MgCr3VTe8 (R3m)

MgCr3VTe8 was built from MgCr3VS8 (R3m) by replacing S by Te.

The geometry is from r2SCAN (VASP, 500 eV cutoff) under symmetry constraints. Values from PBEsol (VASP) and the machine-learned potential PET-OMat-S follow a separate relaxation.

Computing times, on virtual CPUs of a shared Intel Xeon server
Method | k-points | One run
r2SCAN (VASP) | 6×6×6 | not given
r2SCAN (GPAW) | 6×6×6 | 21 min on 8 CPUs
PBEsol (VASP) | 6×6×6 | not given
mTASK (VASP) | 6×6×6 | not given
HSE12 (VASP) | 3×3×3 | not given
HSE06 (VASP) | 3×3×3 | not given
PET-OMat-S | n/a | under 1 s on 1 CPU
PBEsol+DMFT (w2dynamics) | 6×6×6 | not given
One run is the wall time to compute the 13-atom cell from scratch, at fixed geometry with those k-points, plus any analysis of its bands, orbitals and charges, which differs between methods. DMFT's k-points and times are for primitive cells, which can have fewer atoms, and one run covers its bands and all the iterations of its loop.

r2SCAN tends to overstate a metal's moments. The density of states is a broadened average over interpolated bands, and can be 20% or more from the value at the Fermi level itself. The spins were started parallel, and another order may lie lower.

data_MgCr3VTe8
_symmetry_space_group_name_H-M 'R3m'
_symmetry_Int_Tables_number 160
_cell_length_a 8.101
_cell_length_b 8.101
_cell_length_c 19.138
_cell_angle_alpha 90
_cell_angle_beta 90
_cell_angle_gamma 120
loop_
_atom_site_label
_atom_site_fract_x
_atom_site_fract_y
_atom_site_fract_z
Mg1 0 0 0.003
Te1 0 0 0.3767
Te2 0 0 0.8614
Te3 0.3727 0.1864 0.0409
Te4 0.1682 0.3364 0.2025
V1 0 0 0.6044
Cr1 0.0125 0.5063 0.124

Formation energy (eV/atom): r2SCAN gives −0.497, PBEsol gives −0.240, PET-OMat-S gives −0.304
Spin moment per atom (μB): r2SCAN gives 0.72, PBEsol gives 0.70
Volume per atom (Å³): r2SCAN gives 27.89, PBEsol gives 25.95, PET-OMat-S gives 27.45
Bulk modulus (GPa): PET-OMat-S gives 34
Density of states within 0.4 eV of E_F (states/eV per atom): r2SCAN gives 0.35, PBEsol gives 0.42

It has no band gap in r2SCAN, and the states at the Fermi level are mainly V d and Te p. Dynamical mean-field theory (PBEsol+DMFT in w2dynamics; U = 4.5 eV and J = 0.7 eV on Cr d; U = 4.9 eV and J = 0.64 eV on V d; a static U of 2 eV on Te p) describes the paramagnet at 600 K. Such results depend on U and J, and some true Mott insulators stay metals. The paramagnet is a metal whose carriers scatter off the localised d electrons of Cr, so no mass enhancement is given. It has unscreened d moments of up to 3.4 μB.

At 0 K, PET-OMat-S finds no imaginary vibration at the zone centre.